Relaxed structures: Ca2Ir3ZnGa4

In Ca2Ir3ZnGa4, one Ga atom in 16 (site 2 of 3) was replaced by Cd or Hg. All runs used one cell of 40 atoms, in which the atoms and the lattice relaxed.

Ca2Ir3ZnGa4 (P-4m2), relaxed in r2SCAN:
{"group": "P-4m2", "cell": {"a": 4.096, "c": 10.824}, "sites": [["Ca", "2g", 0, 0.5, 0.2566], ["Ga", "1c", 0.5, 0.5, 0.5], ["Ga", "1d", 0, 0, 0.5], ["Ga", "2g", 0, 0.5, 0.8636], ["Ir", "1a", 0, 0, 0], ["Ir", "2g", 0, 0.5, 0.6346], ["Zn", "1b", 0.5, 0.5, 0]]}

Ca2Ir3ZnGa4 (P-4m2), relaxed in r2SCAN+SOC:
{"group": "P-4m2", "cell": {"a": 4.099, "c": 10.812}, "sites": [["Ca", "2g", 0, 0.5, 0.257], ["Ga", "1c", 0.5, 0.5, 0.5], ["Ga", "1d", 0, 0, 0.5], ["Ga", "2g", 0, 0.5, 0.8634], ["Ir", "1a", 0, 0, 0], ["Ir", "2g", 0, 0.5, 0.6345], ["Zn", "1b", 0.5, 0.5, 0]]}

Ca2Ir3ZnGa4 (P-4m2), relaxed in HSE06:
{"group": "P-4m2", "cell": {"a": 4.09, "c": 10.934}, "sites": [["Ca", "2g", 0, 0.5, 0.2585], ["Ga", "1c", 0.5, 0.5, 0.5], ["Ga", "1d", 0, 0, 0.5], ["Ga", "2g", 0, 0.5, 0.8624], ["Ir", "1a", 0, 0, 0], ["Ir", "2g", 0, 0.5, 0.635], ["Zn", "1b", 0.5, 0.5, 0]]}

Cd substituting for Ga (site 2 of 3) in Ca2Ir3ZnGa4 (P-4m2), 1 in 16, relaxed in r2SCAN:
{"group": "I-4m2", "cell": {"a": 8.193, "c": 21.801}, "sites": [["Ca", "8i", 0, 0.2463, 0.8786], ["Ca", "8i", 0, 0.2484, 0.3771], ["Cd", "2a", 0, 0, 0], ["Ga", "2b", 0, 0, 0.5], ["Ga", "4f", 0, 0.5, 0.5037], ["Ga", "8g", 0.2489, 0.2489, 0], ["Ga", "8i", 0, 0.2504, 0.1829], ["Ga", "8i", 0, 0.2512, 0.6814], ["Ir", "2c", 0, 0.5, 0.25], ["Ir", "2d", 0, 0.5, 0.75], ["Ir", "4e", 0, 0, 0.2506], ["Ir", "8i", 0, 0.2475, 0.5678], ["Ir", "8i", 0, 0.2687, 0.0701], ["Zn", "8h", 0.2483, 0.2517, 0.75]]}

Cd substituting for Ga (site 2 of 3) in Ca2Ir3ZnGa4 (P-4m2), 1 in 16, relaxed in PBEsol:
{"group": "I-4m2", "cell": {"a": 8.089, "c": 21.992}, "sites": [["Ca", "8i", 0, 0.2456, 0.8794], ["Ca", "8i", 0, 0.248, 0.3769], ["Cd", "2a", 0, 0, 0], ["Ga", "2b", 0, 0, 0.5], ["Ga", "4f", 0, 0.5, 0.5042], ["Ga", "8g", 0.2493, 0.2493, 0], ["Ga", "8i", 0, 0.2505, 0.182], ["Ga", "8i", 0, 0.2516, 0.6811], ["Ir", "2c", 0, 0.5, 0.25], ["Ir", "2d", 0, 0.5, 0.75], ["Ir", "4e", 0, 0, 0.2502], ["Ir", "8i", 0, 0.2467, 0.5687], ["Ir", "8i", 0, 0.2698, 0.0705], ["Zn", "8h", 0.2488, 0.2512, 0.75]]}

Cd substituting for Ga (site 2 of 3) in Ca2Ir3ZnGa4 (P-4m2), 1 in 16, relaxed in r2SCAN+SOC:
{"group": "I-4m2", "cell": {"a": 8.197, "c": 21.794}, "sites": [["Ca", "8i", 0, 0.2464, 0.8787], ["Ca", "8i", 0, 0.2482, 0.3772], ["Cd", "2a", 0, 0, 0], ["Ga", "2b", 0, 0, 0.5], ["Ga", "4f", 0, 0.5, 0.5038], ["Ga", "8g", 0.2489, 0.2489, 0], ["Ga", "8i", 0, 0.2504, 0.1828], ["Ga", "8i", 0, 0.2513, 0.6813], ["Ir", "2c", 0, 0.5, 0.25], ["Ir", "2d", 0, 0.5, 0.75], ["Ir", "4e", 0, 0, 0.2506], ["Ir", "8i", 0, 0.2475, 0.5678], ["Ir", "8i", 0, 0.2688, 0.0701], ["Zn", "8h", 0.2483, 0.2517, 0.75]]}

Cd substituting for Ga (site 2 of 3) in Ca2Ir3ZnGa4 (P-4m2), 1 in 16, relaxed in HSE06:
{"group": "I-4m2", "cell": {"a": 8.183, "c": 22.01}, "sites": [["Ca", "8i", 0, 0.2456, 0.8798], ["Ca", "8i", 0, 0.2481, 0.378], ["Cd", "2a", 0, 0, 0], ["Ga", "2b", 0, 0, 0.5], ["Ga", "4f", 0, 0.5, 0.5038], ["Ga", "8g", 0.249, 0.249, 0], ["Ga", "8i", 0, 0.2505, 0.1823], ["Ga", "8i", 0, 0.2518, 0.6807], ["Ir", "2c", 0, 0.5, 0.25], ["Ir", "2d", 0, 0.5, 0.75], ["Ir", "4e", 0, 0, 0.2506], ["Ir", "8i", 0, 0.2472, 0.5679], ["Ir", "8i", 0, 0.2695, 0.0702], ["Zn", "8h", 0.2481, 0.2519, 0.75]]}

Hg substituting for Ga (site 2 of 3) in Ca2Ir3ZnGa4 (P-4m2), 1 in 16, relaxed in r2SCAN:
{"group": "I-4m2", "cell": {"a": 8.198, "c": 21.806}, "sites": [["Ca", "8i", 0, 0.2454, 0.8791], ["Ca", "8i", 0, 0.2483, 0.3768], ["Ga", "2b", 0, 0, 0.5], ["Ga", "4f", 0, 0.5, 0.5041], ["Ga", "8g", 0.25, 0.25, 0.5], ["Ga", "8i", 0, 0.251, 0.1828], ["Ga", "8i", 0, 0.2514, 0.6816], ["Hg", "2a", 0, 0, 0], ["Ir", "2c", 0, 0.5, 0.25], ["Ir", "2d", 0, 0.5, 0.75], ["Ir", "4e", 0, 0, 0.2503], ["Ir", "8i", 0, 0.2475, 0.568], ["Ir", "8i", 0, 0.2711, 0.0702], ["Zn", "8h", 0.2484, 0.2516, 0.75]]}

Hg substituting for Ga (site 2 of 3) in Ca2Ir3ZnGa4 (P-4m2), 1 in 16, relaxed in PBEsol:
{"group": "I-4m2", "cell": {"a": 8.091, "c": 22.004}, "sites": [["Ca", "8i", 0, 0.2448, 0.8799], ["Ca", "8i", 0, 0.2478, 0.3765], ["Ga", "2b", 0, 0, 0.5], ["Ga", "4f", 0, 0.5, 0.5049], ["Ga", "8g", 0.2497, 0.2497, 0.5], ["Ga", "8i", 0, 0.2511, 0.1819], ["Ga", "8i", 0, 0.2517, 0.6813], ["Hg", "2a", 0, 0, 0], ["Ir", "2c", 0, 0.5, 0.25], ["Ir", "2d", 0, 0.5, 0.75], ["Ir", "4e", 0, 0, 0.2499], ["Ir", "8i", 0, 0.2464, 0.569], ["Ir", "8i", 0, 0.2727, 0.0705], ["Zn", "8h", 0.249, 0.251, 0.75]]}

Hg substituting for Ga (site 2 of 3) in Ca2Ir3ZnGa4 (P-4m2), 1 in 16, relaxed in r2SCAN+SOC:
{"group": "I-4m2", "cell": {"a": 8.201, "c": 21.796}, "sites": [["Ca", "8i", 0, 0.2455, 0.8793], ["Ca", "8i", 0, 0.248, 0.3769], ["Ga", "2b", 0, 0, 0.5], ["Ga", "4f", 0, 0.5, 0.5042], ["Ga", "8g", 0.2499, 0.2499, 0.5], ["Ga", "8i", 0, 0.2509, 0.1827], ["Ga", "8i", 0, 0.2514, 0.6815], ["Hg", "2a", 0, 0, 0], ["Ir", "2c", 0, 0.5, 0.25], ["Ir", "2d", 0, 0.5, 0.75], ["Ir", "4e", 0, 0, 0.2503], ["Ir", "8i", 0, 0.2476, 0.5679], ["Ir", "8i", 0, 0.2707, 0.0701], ["Zn", "8h", 0.2485, 0.2515, 0.75]]}

Hg substituting for Ga (site 2 of 3) in Ca2Ir3ZnGa4 (P-4m2), 1 in 16, relaxed in HSE06:
{"group": "I-4m2", "cell": {"a": 8.184, "c": 22.026}, "sites": [["Ca", "8i", 0, 0.2445, 0.8804], ["Ca", "8i", 0, 0.2478, 0.3777], ["Ga", "2b", 0, 0, 0.5], ["Ga", "4f", 0, 0.5, 0.5041], ["Ga", "8g", 0.2498, 0.2498, 0], ["Ga", "8i", 0, 0.2511, 0.1822], ["Ga", "8i", 0, 0.2521, 0.6807], ["Hg", "2a", 0, 0, 0], ["Ir", "2c", 0, 0.5, 0.25], ["Ir", "2d", 0, 0.5, 0.75], ["Ir", "4e", 0, 0, 0.2504], ["Ir", "8i", 0, 0.2472, 0.568], ["Ir", "8i", 0, 0.2717, 0.0704], ["Zn", "8h", 0.248, 0.252, 0.75]]}
